Triclinic K14Fe2O9 from first principles

The starting structure is that of Na14Cd2O9 (P-3), with Cd replaced by Fe, and Na replaced by K.

VASP relaxed the atoms and the lattice in PBE+U, with PBE PAW potentials (O, K_sv, Fe_pv), a 520 eV cutoff, Gaussian smearing of 0.05 eV, U = 5.3 eV on Fe d and 4×4×2 k-points along the computed cell's own vectors. r2SCAN was run once at that geometry, with no U, from the same starting spins. The spins are collinear and spin–orbit coupling is left out, so no moment has an orbital part. An atom's moment is the part within a sphere round it, so the atoms' moments needn't add up to the cell's. In a test, such moments on V to Ni lay typically 0.2 to 0.4 μB from measured ordered moments. In a test, a search of spin orders like the one below ended with antiparallel spins for three in four known antiferromagnets, and with parallel ones for seven in eight ferromagnets.

Computing times, on virtual CPUs of a shared server
Method | k-points | Work | Runs | Total CPU time
PBE+U (VASP) | 4×4×2 | 1 cell of 25 atoms, relaxed | 17 | 16 h
r2SCAN (VASP) | 4×4×2 | 1 cell of 25 atoms, fixed geometry | 1 | 3.5 h
A total includes any relaxation, mostly from another method's geometry, and further runs for band edges, spin states, other properties or references, whose cells and meshes can differ.

The atoms moved far, or the cell changed much in shape, as it relaxed. So its bonds may not be those of the starting structure. The relaxed crystal lies within 0.1 Å of the higher symmetry P-3. In a test of crystals so near a higher symmetry, about one in twenty had stopped over 1 meV per atom short of its minimum. In a metal, r2SCAN tends to overstate moments. The PBE+U formation energy is against the pure elements, each relaxed by the same method but with no U on Fe. It includes the fitted corrections of Wang et al. (2021) that the Materials Project uses: −0.687 eV for each O and −2.256 eV for each Fe. In a test on known compounds, such values lay typically 0.05 eV per atom from measured enthalpies, and over 0.18 in one case of ten. It doesn't show whether the crystal is stable against other compounds.

Property | Method and value
Net spin moment of the 25-atom cell | PBE+U gives 0.00 μB, r2SCAN gives 0.01 μB
Formation energy | PBE+U gives −1.306 eV/atom
Volume | PBE+U gives 22.80 Å³ per atom

In PBE+U the state given has antiparallel spins that cancel, and no gap or one of under 0.1 eV. Its spins started with sizes of 5 μB on Fe. The crystal was first relaxed from a start with parallel spins, and one other pattern of signs was then tried at that geometry. That lay 3 meV per atom of Fe below the first state, so it was relaxed in its turn and was taken further. The first had parallel spins, with a net moment of 10.37 μB for this cell. So small a difference leaves the true order open. While the symmetry was kept, the lowest of these states had partly filled d levels and no gap. So it was relaxed again with no symmetry, which lets the d orbitals fill otherwise. That lowered it by 5 meV per atom, and gave the structure and values here. The orders weren't compared again. Any distortions of under 0.02 Å were then averaged out. The crystal started in the space group P-3 and ended in P1. That change may belong to this one state at 0 K, and need not be seen in a sample.

The crystal is triclinic (P1). Its 25-atom cell in POSCAR format:
K14Fe2O9
1.0
7.805 0.0046 -0.0089
-3.8985 6.7762 0.001
-0.0122 -0.0055 10.7716
O K Fe
9 14 2
Direct
0.2823 0.8759 0.3434
0.5938 0.7169 0.343
0.1239 0.4067 0.3432
0.7179 0.1238 0.6559
0.4063 0.2827 0.6554
0.8761 0.5931 0.6555
0.9994 0.9995 0.9993
0.6675 0.334 0.8916
0.3322 0.6662 0.1073
0.3439 0.3486 0.8988
0.994 0.3444 0.0995
0.6498 0.9949 0.8997
0.6831 0.0807 0.4026
0.006 0.6559 0.8993
0.9988 0.9994 0.2517
0.9978 0.9992 0.7467
0.6545 0.6492 0.0991
0.0818 0.3978 0.5966
0.3977 0.3157 0.4018
0.9182 0.6021 0.402
0.3162 0.9188 0.597
0.6011 0.6823 0.5964
0.3488 0.0046 0.1
0.6671 0.3334 0.713
0.333 0.6664 0.2858

Spin moments in μB, in the same order of atoms:
PBE+U: −0.12 −0.12 −0.12 0.12 0.12 0.12 0.00 0.16 −0.16 −0.01 0.01 −0.01 0.01 −0.01 0.00 0.00 0.01 −0.01 0.01 0.01 −0.01 −0.01 0.01 4.15 −4.15
r2SCAN: 0.18 0.18 0.18 −0.18 −0.18 −0.18 0.00 −0.21 0.21 0.00 0.00 0.00 0.00 0.00 0.00 0.00 0.00 0.00 0.00 0.00 0.00 0.00 0.00 −3.92 3.92